Relaxed structures: ScZrGa4

In ScZrGa4, every Ga atom was replaced by Al, Si or Ge. Each began in the structure of ScZrGa4, and the atoms and the lattice relaxed within its symmetry.

ScZrGa4 (F-43m), relaxed in LDA (GPAW):
{"group": "F-43m", "cell": {"a": 7.328}, "sites": [["Ga", "16e", 0.125, 0.125, 0.625], ["Sc", "4a", 0, 0, 0], ["Zr", "4c", 0.25, 0.25, 0.25]]}

ScZrGa4 (F-43m), relaxed in r2SCAN+SOC (our DFT code):
{"group": "F-43m", "cell": {"a": 7.426}, "sites": [["Ga", "16e", 0.125, 0.125, 0.625], ["Sc", "4a", 0, 0, 0], ["Zr", "4c", 0.25, 0.25, 0.25]]}

ScZrGa4 (F-43m), relaxed in r2SCAN-L (VASP):
{"group": "F-43m", "cell": {"a": 7.436}, "sites": [["Ga", "16e", 0.125, 0.125, 0.625], ["Sc", "4a", 0, 0, 0], ["Zr", "4c", 0.25, 0.25, 0.25]]}

ScZrAl4 (F-43m), relaxed in r2SCAN (our DFT code):
{"group": "F-43m", "cell": {"a": 7.523}, "sites": [["Al", "16e", 0.1249, 0.1249, 0.6249], ["Sc", "4a", 0, 0, 0], ["Zr", "4c", 0.25, 0.25, 0.25]]}

ScZrAl4 (F-43m), relaxed in PBEsol (our DFT code):
{"group": "F-43m", "cell": {"a": 7.49}, "sites": [["Al", "16e", 0.1249, 0.1249, 0.6249], ["Sc", "4a", 0, 0, 0], ["Zr", "4c", 0.25, 0.25, 0.25]]}

ScZrAl4 (F-43m), relaxed in LDA (GPAW):
{"group": "F-43m", "cell": {"a": 7.423}, "sites": [["Al", "16e", 0.1249, 0.1249, 0.6249], ["Sc", "4a", 0, 0, 0], ["Zr", "4c", 0.25, 0.25, 0.25]]}

ScZrAl4 (F-43m), relaxed in r2SCAN+SOC (our DFT code):
{"group": "F-43m", "cell": {"a": 7.523}, "sites": [["Al", "16e", 0.1249, 0.1249, 0.6249], ["Sc", "4a", 0, 0, 0], ["Zr", "4c", 0.25, 0.25, 0.25]]}

ScZrAl4 (F-43m), relaxed in r2SCAN-L (VASP):
{"group": "F-43m", "cell": {"a": 7.485}, "sites": [["Al", "16e", 0.125, 0.125, 0.625], ["Sc", "4a", 0, 0, 0], ["Zr", "4c", 0.25, 0.25, 0.25]]}

ScZrAl4 (F-43m), relaxed in HSE06 (our DFT code):
{"group": "F-43m", "cell": {"a": 7.525}, "sites": [["Al", "16e", 0.1249, 0.1249, 0.6249], ["Sc", "4a", 0, 0, 0], ["Zr", "4c", 0.25, 0.25, 0.25]]}

ScZrSi4 (F-43m), relaxed in PBEsol (our DFT code):
{"group": "F-43m", "cell": {"a": 7.131}, "sites": [["Sc", "4a", 0, 0, 0], ["Si", "16e", 0.1249, 0.1249, 0.6249], ["Zr", "4c", 0.25, 0.25, 0.25]]}

ScZrSi4 (F-43m), relaxed in LDA (GPAW):
{"group": "F-43m", "cell": {"a": 7.08}, "sites": [["Sc", "4a", 0, 0, 0], ["Si", "16e", 0.125, 0.125, 0.625], ["Zr", "4c", 0.25, 0.25, 0.25]]}

ScZrSi4 (F-43m), relaxed in r2SCAN+SOC (our DFT code):
{"group": "F-43m", "cell": {"a": 7.152}, "sites": [["Sc", "4a", 0, 0, 0], ["Si", "16e", 0.1249, 0.1249, 0.6249], ["Zr", "4c", 0.25, 0.25, 0.25]]}

ScZrSi4 (F-43m), relaxed in r2SCAN-L (VASP):
{"group": "F-43m", "cell": {"a": 7.153}, "sites": [["Sc", "4a", 0, 0, 0], ["Si", "16e", 0.125, 0.125, 0.625], ["Zr", "4c", 0.25, 0.25, 0.25]]}

ScZrSi4 (F-43m), relaxed in HSE06 (our DFT code):
{"group": "F-43m", "cell": {"a": 7.157}, "sites": [["Sc", "4a", 0, 0, 0], ["Si", "16e", 0.125, 0.125, 0.625], ["Zr", "4c", 0.25, 0.25, 0.25]]}

ScZrGe4 (F-43m), unstable to distortion according to a learned potential, relaxed in PBEsol (our DFT code):
{"group": "F-43m", "cell": {"a": 7.586}, "sites": [["Ge", "16e", 0.1253, 0.1253, 0.6253], ["Sc", "4a", 0, 0, 0], ["Zr", "4c", 0.25, 0.25, 0.25]]}

ScZrGe4 (F-43m), unstable to distortion according to a learned potential, relaxed in LDA (GPAW):
{"group": "F-43m", "cell": {"a": 7.512}, "sites": [["Ge", "16e", 0.1254, 0.1254, 0.6254], ["Sc", "4a", 0, 0, 0], ["Zr", "4c", 0.25, 0.25, 0.25]]}

ScZrGe4 (F-43m), unstable to distortion according to a learned potential, relaxed in r2SCAN+SOC (our DFT code):
{"group": "F-43m", "cell": {"a": 7.633}, "sites": [["Ge", "16e", 0.1255, 0.1255, 0.6255], ["Sc", "4a", 0, 0, 0], ["Zr", "4c", 0.25, 0.25, 0.25]]}

ScZrGe4 (F-43m), unstable to distortion according to a learned potential, relaxed in r2SCAN-L (VASP):
{"group": "F-43m", "cell": {"a": 7.671}, "sites": [["Ge", "16e", 0.1259, 0.1259, 0.6259], ["Sc", "4a", 0, 0, 0], ["Zr", "4c", 0.25, 0.25, 0.25]]}

ScZrGe4 (F-43m), unstable to distortion according to a learned potential, relaxed in HSE06 (our DFT code):
{"group": "F-43m", "cell": {"a": 7.637}, "sites": [["Ge", "16e", 0.1257, 0.1257, 0.6257], ["Sc", "4a", 0, 0, 0], ["Zr", "4c", 0.25, 0.25, 0.25]]}

ScZrAl4 (F-43m), held on the lattice of ScZrGa4, relaxed in r2SCAN (our DFT code):
{"group": "F-43m", "cell": {"a": 7.427}, "sites": [["Al", "16e", 0.1249, 0.1249, 0.6249], ["Sc", "4a", 0, 0, 0], ["Zr", "4c", 0.25, 0.25, 0.25]]}

ScZrAl4 (F-43m), held on the lattice of ScZrGa4, relaxed in PBEsol (our DFT code):
{"group": "F-43m", "cell": {"a": 7.38}, "sites": [["Al", "16e", 0.125, 0.125, 0.625], ["Sc", "4a", 0, 0, 0], ["Zr", "4c", 0.25, 0.25, 0.25]]}

ScZrAl4 (F-43m), held on the lattice of ScZrGa4, relaxed in LDA (GPAW):
{"group": "F-43m", "cell": {"a": 7.329}, "sites": [["Al", "16e", 0.125, 0.125, 0.625], ["Sc", "4a", 0, 0, 0], ["Zr", "4c", 0.25, 0.25, 0.25]]}

ScZrAl4 (F-43m), held on the lattice of ScZrGa4, relaxed in r2SCAN+SOC (our DFT code):
{"group": "F-43m", "cell": {"a": 7.426}, "sites": [["Al", "16e", 0.1249, 0.1249, 0.6249], ["Sc", "4a", 0, 0, 0], ["Zr", "4c", 0.25, 0.25, 0.25]]}

ScZrAl4 (F-43m), held on the lattice of ScZrGa4, relaxed in r2SCAN-L (VASP):
{"group": "F-43m", "cell": {"a": 7.436}, "sites": [["Al", "16e", 0.125, 0.125, 0.625], ["Sc", "4a", 0, 0, 0], ["Zr", "4c", 0.25, 0.25, 0.25]]}

ScZrAl4 (F-43m), held on the lattice of ScZrGa4, relaxed in HSE06 (our DFT code):
{"group": "F-43m", "cell": {"a": 7.447}, "sites": [["Al", "16e", 0.1249, 0.1249, 0.6249], ["Sc", "4a", 0, 0, 0], ["Zr", "4c", 0.25, 0.25, 0.25]]}
